Relaxed structures: Cd2SnBr6

In Cd2SnBr6, one Cd atom in 8 was replaced by Al, In or Hg. All runs used one cell of 36 atoms, in which the atoms and the lattice relaxed.

Cd2SnBr6 (C2/m), relaxed in r2SCAN+D3(BJ):
{"group": "C2/m", "cell": {"a": 17.222, "b": 4.074, "c": 8.029, "beta": 99.65}, "sites": [["Br", "4i", 0.0053, 0.5, 0.2708], ["Br", "4i", 0.1675, 0, 0.5799], ["Br", "4i", 0.1749, 0, 0.1031], ["Cd", "4i", 0.1694, 0.5, 0.3406], ["Sn", "2a", 0, 0, 0]]}

Cd2SnBr6 (C2/m), relaxed in HSE06+D3(BJ):
{"group": "C2/m", "cell": {"a": 16.984, "b": 4.052, "c": 7.906, "beta": 98.89}, "sites": [["Br", "4i", 0.0041, 0.5, 0.2725], ["Br", "4i", 0.1666, 0, 0.5825], ["Br", "4i", 0.1758, 0, 0.101], ["Cd", "4i", 0.1692, 0.5, 0.3408], ["Sn", "2a", 0, 0, 0]]}

Al substituting for Cd in Cd2SnBr6 (C2/m), 1 in 8, relaxed in r2SCAN+D3(BJ):
36
Lattice="-8.5293 5.9803 -0.1019 -6.9768 -2.2019 -8.016 -1.8384 -8.1619 7.8392" pbc="T T T"
Br -7.41 -4.168 -6.034
Cd -13.237 1.827 -5.625
Br -10.564 -2.31 -4.82
Br -10.542 2.036 -4.659
Br -13.55 -0.169 -3.702
Br -5.005 -2.244 -3.45
Cd -10.886 -0.269 -2.966
Al -11.086 3.774 -2.854
Cd -10.986 -4.327 -2.829
Br -8.269 -4.123 -2.282
Br -8.254 -0.171 -2.285
Br -8.604 3.911 -2.329
Br -16.208 -2.08 -2.209
Br -11.51 1.875 -1.224
Br -11.527 -2.206 -1.062
Br -3.21 -0.697 -0.953
Br -11.505 -6.201 -0.816
Sn -8.585 -6.149 -0.149
Sn -8.69 -2.153 -0.097
Sn -8.649 1.97 -0.036
Br -14.624 -4.285 0.503
Br -5.793 1.915 0.614
Br -5.769 -6.201 0.825
Br -5.881 -2.23 0.796
Br -9.166 -8.264 1.856
Br -9.014 -4.147 2.064
Br -8.991 -0.076 2.052
Cd -6.49 -8.273 2.523
Cd -6.274 -0.13 2.588
Cd -6.304 -4.233 2.734
Br -12.421 -2.548 3.318
Br -3.625 -4.278 3.48
Br -6.803 -6.289 4.527
Br -6.685 -2.135 4.513
Cd -4.142 -6.288 5.527
Sn -2.089 -7.741 7.407

Al substituting for Cd in Cd2SnBr6 (C2/m), 1 in 8, relaxed in HSE06+D3(BJ):
36
Lattice="-8.3866 5.9634 -0.1449 -6.8986 -2.1918 -7.9572 -1.746 -8.1093 7.715" pbc="T T T"
Br -7.338 -4.134 -6.001
Br -7.26 -0.112 -5.927
Cd -13.032 1.829 -5.647
Br -10.386 -2.277 -4.85
Br -10.352 2.049 -4.676
Br -13.351 -0.139 -3.73
Br -4.938 -2.227 -3.427
Cd -10.702 -0.253 -3.001
Cd -10.801 -4.286 -2.868
Al -10.895 3.771 -2.889
Br -8.101 -4.086 -2.318
Br -15.921 -2.052 -2.293
Br -8.09 -0.147 -2.302
Br -8.43 3.891 -2.348
Br -11.338 1.885 -1.265
Br -11.371 -2.18 -1.118
Br -11.329 -6.149 -0.866
Br -3.154 -0.691 -0.95
Sn -8.427 -6.118 -0.218
Sn -8.554 -2.141 -0.13
Sn -8.516 1.959 -0.099
Br -14.336 -4.237 0.371
Br -5.665 1.913 0.553
Br -5.768 -2.209 0.732
Br -5.622 -6.155 0.751
Br -8.87 -4.127 1.989
Br -8.867 -0.082 1.993
Cd -6.335 -8.215 2.439
Cd -6.165 -0.115 2.521
Cd -6.175 -4.206 2.657
Br -12.131 -2.508 3.179
Br -3.507 -4.228 3.382
Br -6.659 -6.251 4.436
Br -6.569 -2.123 4.425
Cd -4.004 -6.221 5.423
Sn -1.986 -7.731 7.341

In substituting for Cd in Cd2SnBr6 (C2/m), 1 in 8, spin-polarized, relaxed in r2SCAN+D3(BJ):
36
Lattice="-8.633 6.145 -0.267 -7.0638 -2.0486 -8.1353 -1.5686 -8.1923 7.8671" pbc="T T T"
Br -7.382 -4.089 -5.997
Br -7.386 -0.006 -5.979
Cd -13.306 2.034 -5.638
Br -10.614 1.951 -4.988
Br -10.613 -2.063 -4.932
Br -13.709 -0.011 -3.767
Br -5.122 -2.049 -3.512
Cd -11.025 -4.099 -3.05
Cd -11.024 -0.035 -3.041
In -10.983 4.095 -3.027
Br -8.313 -4.112 -2.379
Br -8.31 -0.003 -2.383
Br -11.534 -6.126 -1.2
Br -11.496 -2.068 -1.179
Br -11.522 1.946 -1.14
Br -2.848 0.105 -0.853
Sn -17.236 -4.082 -0.516
Sn -8.645 -2.052 -0.258
Sn -8.683 -6.138 -0.243
Sn -8.638 2.033 -0.237
Br -14.401 -4.092 0.382
Br -5.837 -6.132 0.601
Br -5.788 -2.051 0.617
Br -5.811 2.034 0.612
Br -8.968 -4.079 1.893
Br -8.949 -0.017 1.885
Cd -6.242 -8.176 2.492
Cd -6.246 -4.091 2.492
Cd -6.232 -0.01 2.493
Br -12.182 -1.947 2.882
Br -3.559 -4.08 3.191
Br -6.64 -6.141 4.368
Br -6.644 -2.042 4.369
Cd -3.955 -6.108 5.089
Br -9.877 0.033 5.488
Br -9.693 -4.105 5.562

In substituting for Cd in Cd2SnBr6 (C2/m), 1 in 8, spin-polarized, relaxed in rVV10:
36
Lattice="-8.6129 6.238 -0.3668 -7.1389 -2.0802 -8.2277 -1.4744 -8.3172 7.8598" pbc="T T T"
Br -7.492 -4.157 -6.08
Br -7.49 -0.001 -6.065
Cd -13.35 2.067 -5.796
Br -10.604 -2.096 -5.09
Br -10.608 1.979 -5.144
Br -13.759 -0.01 -3.887
Br -5.223 -2.082 -3.547
Cd -11.029 -4.16 -3.176
Cd -11.03 -0.035 -3.167
In -10.997 4.157 -3.142
Br -8.269 -4.172 -2.515
Br -8.268 -0.004 -2.517
Br -11.544 -6.219 -1.289
Br -11.513 -2.101 -1.272
Br -11.526 1.96 -1.207
Br -2.883 0.118 -0.829
Sn -17.194 -4.144 -0.724
Sn -8.652 -6.232 -0.353
Sn -8.617 -2.084 -0.37
Sn -8.61 2.064 -0.349
Br -14.312 -4.156 0.19
Br -5.763 -6.231 0.51
Br -5.716 -2.083 0.516
Br -5.733 2.071 0.527
Br -8.972 -4.145 1.804
Br -8.952 -0.013 1.795
Cd -6.205 -8.305 2.426
Cd -6.205 -4.155 2.421
Cd -6.192 -0.006 2.421
Br -12.078 -1.977 2.717
Br -3.475 -4.144 3.127
Br -6.613 -6.238 4.337
Br -6.618 -2.073 4.33
Cd -3.883 -6.203 5.056
Br -9.736 0.025 5.348
Br -9.575 -4.164 5.406

In substituting for Cd in Cd2SnBr6 (C2/m), 1 in 8, spin-polarized, relaxed in HSE06+D3(BJ):
36
Lattice="-8.511 6.1122 -0.3208 -7.0164 -2.0376 -8.0806 -1.4942 -8.1489 7.7588" pbc="T T T"
Br -7.342 -4.064 -5.954
Br -7.342 -0.006 -5.94
Cd -13.157 2.023 -5.655
Br -10.471 -2.052 -4.96
Br -10.477 1.94 -5.018
Br -13.556 -0.011 -3.791
Br -5.093 -2.038 -3.482
Cd -10.88 -4.076 -3.086
Cd -10.882 -0.034 -3.08
In -10.849 4.073 -3.067
Br -8.185 -4.092 -2.416
Br -8.183 0.003 -2.417
Br -11.394 -6.096 -1.247
Br -11.355 -2.055 -1.226
Br -11.386 1.942 -1.191
Br -2.832 0.097 -0.85
Sn -16.995 -4.062 -0.622
Sn -8.564 -6.105 -0.294
Sn -8.52 -2.041 -0.31
Sn -8.524 2.023 -0.287
Br -14.176 -4.07 0.265
Br -5.732 -6.1 0.538
Br -5.71 2.023 0.549
Br -5.68 -2.041 0.556
Br -8.849 -4.056 1.826
Br -8.83 -0.023 1.818
Cd -6.138 -8.132 2.418
Cd -6.14 -4.07 2.422
Cd -6.127 -0.008 2.421
Br -11.969 -1.938 2.744
Br -3.464 -4.059 3.108
Br -6.532 -6.11 4.287
Br -6.535 -2.03 4.29
Cd -3.858 -6.077 4.996
Br -9.673 0.032 5.345
Br -9.5 -4.088 5.421

Hg substituting for Cd in Cd2SnBr6 (C2/m), 1 in 8, relaxed in r2SCAN+D3(BJ):
36
Lattice="-8.6041 6.1243 -0.2542 -7.0278 -2.0417 -8.125 -1.5764 -8.1656 7.8703" pbc="T T T"
Br -7.357 -4.078 -5.989
Br -7.357 -0.013 -5.99
Cd -13.248 2.036 -5.614
Br -10.57 -2.048 -4.904
Br -10.569 1.998 -4.926
Br -13.667 -0.006 -3.737
Br -5.069 -2.041 -3.479
Cd -10.985 -4.084 -3.025
Cd -10.984 -0.009 -3.021
Hg -10.973 4.082 -3.007
Br -8.268 -4.09 -2.381
Br -8.267 0.001 -2.381
Br -11.466 -6.116 -1.163
Br -11.453 -2.05 -1.157
Br -11.465 1.992 -1.13
Br -2.844 0.05 -0.868
Sn -17.198 -4.078 -0.506
Sn -8.617 -6.122 -0.251
Sn -8.605 -2.043 -0.256
Sn -8.609 2.037 -0.247
Br -14.35 -4.082 0.401
Br -5.772 -6.12 0.635
Br -5.755 -2.041 0.642
Br -5.764 2.036 0.637
Br -8.943 -4.077 1.881
Br -8.939 0.001 1.876
Cd -6.219 -8.161 2.51
Cd -6.228 -4.081 2.509
Cd -6.223 -0.002 2.508
Br -12.145 -1.999 2.948
Br -3.546 -4.077 3.217
Br -6.64 -6.122 4.388
Br -6.641 -2.039 4.388
Cd -3.957 -6.114 5.104
Br -9.815 -4.087 5.482
Br -9.844 0.011 5.49

Hg substituting for Cd in Cd2SnBr6 (C2/m), 1 in 8, relaxed in rVV10:
36
Lattice="-8.5844 6.2172 -0.3534 -7.1022 -2.0722 -8.2212 -1.4821 -8.2895 7.868" pbc="T T T"
Br -7.459 -4.142 -6.066
Br -7.458 -0.005 -6.063
Cd -13.285 2.068 -5.778
Br -10.559 -2.078 -5.068
Br -10.559 2.029 -5.092
Br -13.713 -0.004 -3.867
Br -5.15 -2.072 -3.517
Cd -10.985 -4.145 -3.154
Cd -10.985 -0.009 -3.151
Hg -10.973 4.145 -3.136
Br -8.226 -4.149 -2.505
Br -8.225 -0.001 -2.505
Br -11.486 -6.208 -1.261
Br -11.476 -2.08 -1.257
Br -11.486 2.021 -1.226
Br -2.89 0.052 -0.868
Sn -17.159 -4.14 -0.704
Sn -8.586 -2.074 -0.354
Sn -8.597 -6.215 -0.348
Sn -8.587 2.067 -0.347
Br -14.271 -4.144 0.202
Br -5.709 -6.214 0.539
Br -5.693 -2.073 0.541
Br -5.701 2.069 0.54
Br -8.949 -4.14 1.807
Br -8.941 -0.001 1.804
Cd -6.181 -8.286 2.443
Cd -6.188 -4.143 2.439
Cd -6.181 -0.002 2.438
Br -12.04 -2.029 2.778
Br -3.46 -4.139 3.15
Br -6.609 -6.215 4.355
Br -6.61 -2.071 4.353
Cd -3.881 -6.207 5.071
Br -9.656 -4.148 5.371
Br -9.707 0.008 5.364

Hg substituting for Cd in Cd2SnBr6 (C2/m), 1 in 8, relaxed in HSE06+D3(BJ):
36
Lattice="-8.4815 6.0902 -0.3066 -6.979 -2.0308 -8.0696 -1.5027 -8.12 7.7619" pbc="T T T"
Br -7.314 -0.011 -5.95
Br -7.314 -4.056 -5.949
Cd -13.098 2.025 -5.629
Br -10.43 -2.036 -4.931
Br -10.431 1.996 -4.949
Br -13.512 -0.006 -3.76
Br -5.035 -2.03 -3.45
Cd -10.841 -4.061 -3.06
Cd -10.84 -0.008 -3.057
Hg -10.833 4.059 -3.042
Br -8.14 -4.067 -2.417
Br -8.138 0.002 -2.416
Br -11.325 -6.084 -1.208
Br -11.312 -2.037 -1.202
Br -11.324 1.988 -1.182
Br -2.828 0.042 -0.867
Sn -16.955 -4.056 -0.611
Sn -8.495 -6.089 -0.302
Sn -8.482 -2.032 -0.308
Sn -8.487 2.026 -0.299
Br -14.125 -4.059 0.285
Br -5.666 -6.087 0.575
Br -5.65 -2.03 0.581
Br -5.66 2.026 0.577
Br -8.825 -4.055 1.812
Br -8.821 0 1.809
Cd -6.117 -8.116 2.439
Cd -6.125 -4.059 2.438
Cd -6.12 -0.002 2.438
Br -11.933 -1.997 2.818
Br -3.454 -4.056 3.135
Br -6.534 -6.088 4.31
Br -6.533 -2.028 4.31
Cd -3.861 -6.082 5.013
Br -9.62 -4.064 5.34
Br -9.642 0.009 5.346
